Relaxed structures: SnO2

In SnO2, every Sn atom was replaced by Si, Zr or Nb. Each began in the structure of SnO2, and the atoms and the lattice relaxed within its symmetry.

SnO2 (Pa-3), relaxed in rVV10 (Quantum ESPRESSO):
{"group": "Pa-3", "cell": {"a": 5.184}, "sites": [["O", "8c", 0.1595, 0.6595, 0.8405], ["Sn", "4a", 0, 0, 0]]}

SnO2 (Pa-3), relaxed in MS-PBEl (VASP):
{"group": "Pa-3", "cell": {"a": 5.142}, "sites": [["O", "8c", 0.161, 0.661, 0.839], ["Sn", "4a", 0, 0, 0]]}

SnO2 (Pa-3), relaxed in SCAN (VASP):
{"group": "Pa-3", "cell": {"a": 5.103}, "sites": [["O", "8c", 0.1603, 0.6603, 0.8397], ["Sn", "4a", 0, 0, 0]]}

SiO2 (Pa-3), relaxed in rVV10 (Quantum ESPRESSO):
{"group": "Pa-3", "cell": {"a": 4.509}, "sites": [["O", "8c", 0.156, 0.656, 0.844], ["Si", "4a", 0, 0, 0]]}

SiO2 (Pa-3), relaxed in MS-PBEl (VASP):
{"group": "Pa-3", "cell": {"a": 4.469}, "sites": [["O", "8c", 0.1562, 0.6562, 0.8438], ["Si", "4a", 0, 0, 0]]}

SiO2 (Pa-3), relaxed in SCAN (VASP):
{"group": "Pa-3", "cell": {"a": 4.439}, "sites": [["O", "8c", 0.1558, 0.6558, 0.8442], ["Si", "4a", 0, 0, 0]]}

ZrO2 (Fm-3m), unstable to distortion according to a learned potential, relaxed in rVV10 (Quantum ESPRESSO):
{"group": "Fm-3m", "cell": {"a": 5.148}, "sites": [["O", "8c", 0.25, 0.25, 0.25], ["Zr", "4a", 0, 0, 0]]}

ZrO2 (Fm-3m), unstable to distortion according to a learned potential, relaxed in MS-PBEl (VASP):
{"group": "Fm-3m", "cell": {"a": 5.112}, "sites": [["O", "8c", 0.25, 0.25, 0.25], ["Zr", "4a", 0, 0, 0]]}

ZrO2 (Fm-3m), unstable to distortion according to a learned potential, relaxed in SCAN (VASP):
{"group": "Fm-3m", "cell": {"a": 5.087}, "sites": [["O", "8c", 0.25, 0.25, 0.25], ["Zr", "4a", 0, 0, 0]]}

NbO2 (Pa-3), unstable to distortion according to a learned potential, relaxed in rVV10 (Quantum ESPRESSO):
{"group": "Pa-3", "cell": {"a": 5.109}, "sites": [["Nb", "4a", 0, 0, 0], ["O", "8c", 0.1558, 0.6558, 0.8442]]}

NbO2 (Pa-3), unstable to distortion according to a learned potential, relaxed in MS-PBEl (VASP):
{"group": "Pa-3", "cell": {"a": 5.069}, "sites": [["Nb", "4a", 0, 0, 0], ["O", "8c", 0.1569, 0.6569, 0.8431]]}

NbO2 (Pa-3), unstable to distortion according to a learned potential, relaxed in SCAN (VASP):
{"group": "Pa-3", "cell": {"a": 5.048}, "sites": [["Nb", "4a", 0, 0, 0], ["O", "8c", 0.1567, 0.6567, 0.8433]]}
